Relaxed structures: ZnGa6SiN8

In ZnGa6SiN8, every Ga atom was replaced by Al or In. Each began in the structure of ZnGa6SiN8, and the atoms and the lattice relaxed within its symmetry.

ZnGa6SiN8 (P-42m), relaxed in r2SCAN:
{"group": "P-42m", "cell": {"a": 4.468, "c": 8.913}, "sites": [["Ga", "1b", 0.5, 0.5, 0.5], ["Ga", "1d", 0.5, 0.5, 0], ["Ga", "4m", 0, 0.5, 0.2498], ["N", "4n", 0.2312, 0.2312, 0.8882], ["N", "4n", 0.2595, 0.2595, 0.3663], ["Si", "1a", 0, 0, 0], ["Zn", "1c", 0, 0, 0.5]]}

ZnGa6SiN8 (P-42m), relaxed in r2SCAN+D3(BJ)-ATM:
{"group": "P-42m", "cell": {"a": 4.459, "c": 8.893}, "sites": [["Ga", "1b", 0.5, 0.5, 0.5], ["Ga", "1d", 0.5, 0.5, 0], ["Ga", "4m", 0, 0.5, 0.2498], ["N", "4n", 0.2313, 0.2313, 0.8881], ["N", "4n", 0.2594, 0.2594, 0.3663], ["Si", "1a", 0, 0, 0], ["Zn", "1c", 0, 0, 0.5]]}

ZnAl6SiN8 (P-42m), relaxed in PBEsol:
{"group": "P-42m", "cell": {"a": 4.392, "c": 8.667}, "sites": [["Al", "1b", 0.5, 0.5, 0.5], ["Al", "1d", 0.5, 0.5, 0], ["Al", "4m", 0, 0.5, 0.2506], ["N", "4n", 0.2361, 0.2361, 0.8854], ["N", "4n", 0.2648, 0.2648, 0.3637], ["Si", "1a", 0, 0, 0], ["Zn", "1c", 0, 0, 0.5]]}

ZnIn6SiN8 (P-42m), relaxed in PBEsol:
{"group": "P-42m", "cell": {"a": 4.826, "c": 9.663}, "sites": [["In", "1b", 0.5, 0.5, 0.5], ["In", "1d", 0.5, 0.5, 0], ["In", "4m", 0, 0.5, 0.2469], ["N", "4n", 0.2162, 0.2162, 0.8962], ["N", "4n", 0.2431, 0.2431, 0.3739], ["Si", "1a", 0, 0, 0], ["Zn", "1c", 0, 0, 0.5]]}

ZnIn6SiN8 (P-42m), relaxed in r2SCAN+D3(BJ)-ATM:
{"group": "P-42m", "cell": {"a": 4.825, "c": 9.661}, "sites": [["In", "1b", 0.5, 0.5, 0.5], ["In", "1d", 0.5, 0.5, 0], ["In", "4m", 0, 0.5, 0.2465], ["N", "4n", 0.2156, 0.2156, 0.8968], ["N", "4n", 0.2438, 0.2438, 0.3732], ["Si", "1a", 0, 0, 0], ["Zn", "1c", 0, 0, 0.5]]}

ZnAl6SiN8 (P-42m), held on the lattice of ZnGa6SiN8, relaxed in r2SCAN:
{"group": "P-42m", "cell": {"a": 4.468, "c": 8.913}, "sites": [["Al", "1b", 0.5, 0.5, 0.5], ["Al", "1d", 0.5, 0.5, 0], ["Al", "4m", 0, 0.5, 0.2506], ["N", "4n", 0.2351, 0.2351, 0.8861], ["N", "4n", 0.2665, 0.2665, 0.3626], ["Si", "1a", 0, 0, 0], ["Zn", "1c", 0, 0, 0.5]]}

ZnAl6SiN8 (P-42m), held on the lattice of ZnGa6SiN8, relaxed in PBEsol:
{"group": "P-42m", "cell": {"a": 4.468, "c": 8.911}, "sites": [["Al", "1b", 0.5, 0.5, 0.5], ["Al", "1d", 0.5, 0.5, 0], ["Al", "4m", 0, 0.5, 0.2507], ["N", "4n", 0.2352, 0.2352, 0.8859], ["N", "4n", 0.2656, 0.2656, 0.3632], ["Si", "1a", 0, 0, 0], ["Zn", "1c", 0, 0, 0.5]]}
